Relaxed structures: CsRbLa2O4

In CsRbLa2O4, every Cs atom was replaced by Na, K or Tl. Each began in the structure of CsRbLa2O4, and the atoms and the lattice relaxed within its symmetry.

CsRbLa2O4 (P-6m2), relaxed in PBEsol (VASP):
{"group": "P-6m2", "cell": {"a": 3.721, "c": 13.263}, "sites": [["Cs", "1e", "2/3", "1/3", 0], ["La", "2h", "1/3", "2/3", 0.2564], ["O", "2g", 0, 0, 0.1682], ["O", "2i", "2/3", "1/3", 0.3448], ["Rb", "1b", 0, 0, 0.5]]}

CsRbLa2O4 (P-6m2), relaxed in OFR2 (VASP):
{"group": "P-6m2", "cell": {"a": 3.719, "c": 13.281}, "sites": [["Cs", "1e", "2/3", "1/3", 0], ["La", "2h", "1/3", "2/3", 0.2565], ["O", "2g", 0, 0, 0.168], ["O", "2i", "2/3", "1/3", 0.3453], ["Rb", "1b", 0, 0, 0.5]]}

CsRbLa2O4 (P-6m2), relaxed in optB88-vdW (SIESTA):
{"group": "P-6m2", "cell": {"a": 3.759, "c": 13.381}, "sites": [["Cs", "1e", "2/3", "1/3", 0], ["La", "2h", "1/3", "2/3", 0.2565], ["O", "2g", 0, 0, 0.167], ["O", "2i", "2/3", "1/3", 0.3462], ["Rb", "1b", 0, 0, 0.5]]}

NaRbLa2O4 (P-6m2), relaxed in r2SCAN (VASP):
{"group": "P-6m2", "cell": {"a": 3.686, "c": 12.325}, "sites": [["La", "2h", "1/3", "2/3", 0.2325], ["Na", "1e", "2/3", "1/3", 0], ["O", "2g", 0, 0, 0.1345], ["O", "2i", "2/3", "1/3", 0.3309], ["Rb", "1b", 0, 0, 0.5]]}

NaRbLa2O4 (P-6m2), relaxed in OFR2 (VASP):
{"group": "P-6m2", "cell": {"a": 3.662, "c": 12.206}, "sites": [["La", "2h", "1/3", "2/3", 0.2326], ["Na", "1e", "2/3", "1/3", 0], ["O", "2g", 0, 0, 0.1345], ["O", "2i", "2/3", "1/3", 0.3313], ["Rb", "1b", 0, 0, 0.5]]}

KRbLa2O4 (P-6m2), relaxed in r2SCAN (VASP):
{"group": "P-6m2", "cell": {"a": 3.716, "c": 12.828}, "sites": [["K", "1e", "2/3", "1/3", 0], ["La", "2h", "1/3", "2/3", 0.2442], ["O", "2g", 0, 0, 0.1506], ["O", "2i", "2/3", "1/3", 0.3377], ["Rb", "1b", 0, 0, 0.5]]}

TlRbLa2O4 (P-6m2), relaxed in r2SCAN (VASP):
{"group": "P-6m2", "cell": {"a": 3.73, "c": 12.92}, "sites": [["La", "2h", "1/3", "2/3", 0.2464], ["O", "2g", 0, 0, 0.1571], ["O", "2i", "2/3", "1/3", 0.339], ["Rb", "1b", 0, 0, 0.5], ["Tl", "1e", "2/3", "1/3", 0]]}

TlRbLa2O4 (P-6m2), relaxed in OFR2 (VASP):
{"group": "P-6m2", "cell": {"a": 3.704, "c": 12.773}, "sites": [["La", "2h", "1/3", "2/3", 0.246], ["O", "2g", 0, 0, 0.1566], ["O", "2i", "2/3", "1/3", 0.3391], ["Rb", "1b", 0, 0, 0.5], ["Tl", "1e", "2/3", "1/3", 0]]}

TlRbLa2O4 (P-6m2), relaxed in optB88-vdW (SIESTA):
{"group": "P-6m2", "cell": {"a": 3.745, "c": 12.945}, "sites": [["La", "2h", "1/3", "2/3", 0.2477], ["O", "2g", 0, 0, 0.1577], ["O", "2i", "2/3", "1/3", 0.3411], ["Rb", "1b", 0, 0, 0.5], ["Tl", "1e", "2/3", "1/3", 0]]}

TlRbLa2O4 (P-6m2), held on the lattice of CsRbLa2O4, relaxed in PBEsol (VASP):
{"group": "P-6m2", "cell": {"a": 3.721, "c": 13.263}, "sites": [["La", "2h", "1/3", "2/3", 0.2463], ["O", "2g", 0, 0, 0.1592], ["O", "2i", "2/3", "1/3", 0.3368], ["Rb", "1b", 0, 0, 0.5], ["Tl", "1e", "2/3", "1/3", 0]]}

TlRbLa2O4 (P-6m2), held on the lattice of CsRbLa2O4, relaxed in r2SCAN (VASP):
{"group": "P-6m2", "cell": {"a": 3.749, "c": 13.431}, "sites": [["La", "2h", "1/3", "2/3", 0.2466], ["O", "2g", 0, 0, 0.1594], ["O", "2i", "2/3", "1/3", 0.337], ["Rb", "1b", 0, 0, 0.5], ["Tl", "1e", "2/3", "1/3", 0]]}

TlRbLa2O4 (P-6m2), held on the lattice of CsRbLa2O4, relaxed in OFR2 (VASP):
{"group": "P-6m2", "cell": {"a": 3.719, "c": 13.281}, "sites": [["La", "2h", "1/3", "2/3", 0.2465], ["O", "2g", 0, 0, 0.159], ["O", "2i", "2/3", "1/3", 0.3373], ["Rb", "1b", 0, 0, 0.5], ["Tl", "1e", "2/3", "1/3", 0]]}
